Relaxed structures: Zr2VN2

Films of Zr2VN2 with (110) faces were cut to different thicknesses. Each has the bulk's composition, and bare surfaces. Indices refer to the conventional cell of the ordered crystal (C2/m). The in-plane lattice was held at the bulk's, and all atoms relaxed.

The (110) surface of Zr2VN2 (C2/m), 4.1 Å film, relaxed in r2SCAN:
10
Lattice="6.1491 -0.0154 0 -2.1695 5.0901 0 0 0 16.9067" pbc="T T F"
Zr 1.679 0.657 6.689
N -0.105 1.502 7.317
V 1.027 3.12 7.731
Zr 4.169 2.559 7.805
N -0.699 4.244 8.181
N 2.514 3.816 8.726
Zr 5.965 0.396 9.101
V 0.788 4.94 9.176
N 4.089 1.468 9.59
Zr 2.305 2.313 10.218

The (110) surface of Zr2VN2 (C2/m), 4.1 Å film, relaxed in PBEsol:
10
Lattice="6.1123 0 0 -2.1439 5.0543 0 0 0 16.9067" pbc="T T F"
Zr 1.688 0.642 6.719
N -0.1 1.483 7.305
V 0.996 3.081 7.727
Zr 4.158 2.572 7.826
N -0.651 4.204 8.228
N 2.475 3.812 8.679
Zr 5.923 0.39 9.081
V 0.829 4.935 9.179
N 4.069 1.479 9.601
Zr 2.281 2.32 10.188

The (110) surface of Zr2VN2 (C2/m), 12.3 Å film, relaxed in r2SCAN:
30
Lattice="6.1491 -0.0154 0 -2.1695 5.0901 0 0 0 25.0977" pbc="T T F"
Zr 1.602 0.442 6.639
N -0.075 1.432 7.174
Zr 4.189 2.555 7.728
V 0.94 3.01 7.818
N 2.448 3.945 8.441
N -0.605 4.134 8.395
V 3.133 0.072 9.027
Zr -0.099 0.367 9.126
N 4.197 1.604 9.729
Zr 2.401 2.761 10.393
Zr -0.604 3.198 10.571
N 3.785 4.357 11.207
Zr 4.098 0.481 11.81
V 0.863 0.816 11.969
N 2.443 1.851 12.53
N -0.617 1.999 12.568
V 0.963 3.034 13.129
Zr 3.877 3.354 13.288
N 2.021 4.568 13.89
Zr 2.429 0.652 14.526
Zr 5.574 1.074 14.704
N 3.778 2.23 15.368
Zr 1.925 3.483 15.972
V -1.307 3.778 16.07
N 0.261 4.806 16.703
N 3.357 4.979 16.657
V 0.886 0.84 17.279
Zr 3.786 1.28 17.37
N 1.9 2.418 17.924
Zr 0.224 3.408 18.459

The (110) surface of Zr2VN2 (C2/m), 12.3 Å film, relaxed in PBEsol:
30
Lattice="6.1123 0 0 -2.1439 5.0543 0 0 0 25.0977" pbc="T T F"
Zr 1.573 0.403 6.69
N -0.086 1.405 7.185
Zr 4.149 2.546 7.781
V 0.91 2.942 7.887
N -0.588 4.091 8.435
N 2.416 3.917 8.454
V 3.107 0.071 9.055
Zr -0.128 0.341 9.152
N 4.16 1.587 9.762
Zr 2.405 2.757 10.427
Zr -0.603 3.153 10.575
N 3.776 4.338 11.219
Zr 4.086 0.502 11.823
V 0.861 0.796 11.97
N 2.415 1.846 12.534
N -0.59 1.986 12.564
V 0.963 3.036 13.127
Zr 3.851 3.329 13.275
N 2.017 4.548 13.879
Zr 2.428 0.678 14.523
Zr 5.532 1.074 14.671
N 3.777 2.244 15.336
Zr 1.953 3.49 15.945
V -1.283 3.76 16.043
N 3.377 4.968 16.644
N 0.268 4.795 16.662
V 0.915 0.889 17.21
Zr 3.788 1.285 17.317
N 1.91 2.426 17.913
Zr 0.251 3.429 18.407

The (110) surface of Zr2VN2 (C2/m), 16.4 Å film, relaxed in r2SCAN:
40
Lattice="6.1491 -0.0154 0 -2.1695 5.0901 0 0 0 29.1933" pbc="T T F"
Zr 1.608 0.442 6.621
N -0.065 1.439 7.153
Zr 4.192 2.561 7.71
V 0.942 3.014 7.802
N 2.456 3.951 8.417
N -0.598 4.141 8.377
V 3.142 0.078 9.009
Zr -0.095 0.372 9.108
N 4.202 1.61 9.713
Zr 2.412 2.772 10.377
Zr -0.593 3.203 10.548
N 3.794 4.364 11.185
Zr 4.104 0.489 11.794
V 0.869 0.818 11.948
N 2.449 1.865 12.506
N -0.609 2.002 12.556
V 0.967 3.044 13.104
Zr 3.892 3.357 13.265
N 2.021 4.567 13.879
Zr 2.416 0.665 14.491
Zr 5.564 1.065 14.702
N 3.79 2.252 15.314
Zr 1.919 3.463 15.928
V -1.305 3.791 16.09
N 0.271 4.833 16.637
N 3.362 4.955 16.687
V 0.962 0.927 17.245
Zr 3.877 1.241 17.399
N 2.016 2.455 18.008
Zr 0.255 3.632 18.645
Zr 3.399 4.048 18.816
N 3.778 0.12 19.48
Zr 1.926 1.373 20.085
V 4.838 1.652 20.184
N 0.259 2.694 20.816
N 3.355 2.869 20.776
V -1.28 3.821 21.391
Zr 1.619 4.258 21.483
N 1.896 0.306 22.04
Zr 0.223 1.302 22.572

The (110) surface of Zr2VN2 (C2/m), 16.4 Å film, relaxed in PBEsol:
40
Lattice="6.1123 0 0 -2.1439 5.0543 0 0 0 29.1933" pbc="T T F"
Zr 1.577 0.4 6.692
N -0.08 1.406 7.187
Zr 4.151 2.547 7.782
V 0.911 2.946 7.884
N -0.586 4.092 8.437
N 2.419 3.917 8.452
V 3.11 0.07 9.057
Zr -0.126 0.342 9.152
N 4.163 1.587 9.763
Zr 2.41 2.758 10.427
Zr -0.598 3.153 10.574
N 3.779 4.339 11.214
Zr 4.087 0.5 11.824
V 0.863 0.793 11.97
N 2.416 1.852 12.526
N -0.59 1.979 12.571
V 0.961 3.033 13.121
Zr 3.86 3.326 13.271
N 2.014 4.542 13.884
Zr 2.415 0.682 14.501
Zr 5.522 1.057 14.693
N 3.779 2.252 15.31
Zr 1.933 3.468 15.922
V -1.28 3.76 16.072
N 0.271 4.814 16.622
N 3.377 4.942 16.668
V 0.962 0.946 17.223
Zr 3.85 1.239 17.369
N 2.014 2.454 17.979
Zr 0.279 3.64 18.62
Zr 3.383 4.035 18.767
N 3.774 0.152 19.43
Zr 1.951 1.397 20.041
V 4.827 1.669 20.136
N 3.374 2.876 20.741
N 0.266 2.701 20.756
V -1.23 3.847 21.309
Zr 1.642 4.246 21.411
N 1.905 0.333 22.007
Zr 0.248 1.339 22.502
